Computed properties of FeMoCoPt (P4/nmm)

This crystal was modelled from Fe2CoNi (I4/mmm; itself made from Fe3Ni by substitution) by replacing Ni by Pt, then making a 1 + 1 superlattice of Fe and Mo (001) planes.

How was it computed?
The geometry is from PBEsol (VASP, 450 eV cutoff) under symmetry constraints. Values from the machine-learned potential PET-OMat-S, LAK (VASP) and BEEF-vdW (VASP) follow a separate relaxation.

Computing times, on virtual CPUs of a shared AMD EPYC server
Method | k-points | One run
PBEsol (VASP) | 10×10×5 | not given
BEEF-vdW (VASP) | 10×10×5 | not given
LAK (VASP) | 10×10×5 | not given
PET-OMat-S | n/a | under 1 s on 1 CPU
PBEsol+DMFT (w2dynamics) | 10×10×6 | 25 min on 8 CPUs
One run is the wall time to compute the 8-atom cell from scratch, at fixed geometry with those k-points, plus any analysis of its bands, orbitals and charges, which differs between methods. DMFT's k-points and times are for primitive cells, which can have fewer atoms, and one run covers its bands and all the iterations of its loop.

BEEF-vdW is a GGA with nonlocal correlation for dispersion forces, fitted with surface chemistry in mind. The density of states is a broadened average over interpolated bands, and can be 20% or more from the value at the Fermi level itself. The spins were started parallel, and another order may lie lower.

What does the calculation predict?
Formation energy (eV/atom): PBEsol gives −0.117, PET-OMat-S gives −0.110, BEEF-vdW gives −0.098
Spin moment per atom (μB): PBEsol gives 0.91, LAK gives 1.21, BEEF-vdW gives 1.00
Volume per atom (Å³): PBEsol gives 12.94, PET-OMat-S gives 13.45, BEEF-vdW gives 13.67
Bulk modulus (GPa): PET-OMat-S gives 190
Density of states within 0.4 eV of E_F (states/eV per atom): PBEsol gives 0.95, LAK gives 0.64, BEEF-vdW gives 0.93

It has no band gap in PBEsol, and the states at the Fermi level are mainly Co d and Fe d. The force field EAM has no result, as it relaxes the crystal to another structure. Dynamical mean-field theory (PBEsol+DMFT in w2dynamics; U = 7.3 eV and J = 0.88 eV on Co d; U = 6.6 eV and J = 0.82 eV on Fe d; U = 3.2 eV and J = 0.53 eV on Mo d) describes the paramagnet at 600 K. Such results depend on U and J. The paramagnet is a bad metal, in which d electrons of Fe scatter too strongly to form quasiparticles, so it has no mass enhancement. It has unscreened d moments of up to 2.4 μB.

What is known of its stability?
At 0 K, PET-OMat-S finds no imaginary vibration in a supercell of 32 atoms.

Where are the atoms?
The crystal is tetragonal (P4/nmm). Its primitive cell in POSCAR format:
FeMoCoPt
1.0
0 -3.7303 0
-3.7303 0 0
0 0 -7.4406
Mo Fe Co Pt
2 2 2 2
Direct
0.5 0 0.75
0 0.5 0.75
0 0.5 0.25
0.5 0 0.25
0.5 0.5 0.0069
0 0 0.4931
0 0 0.0132
0.5 0.5 0.4868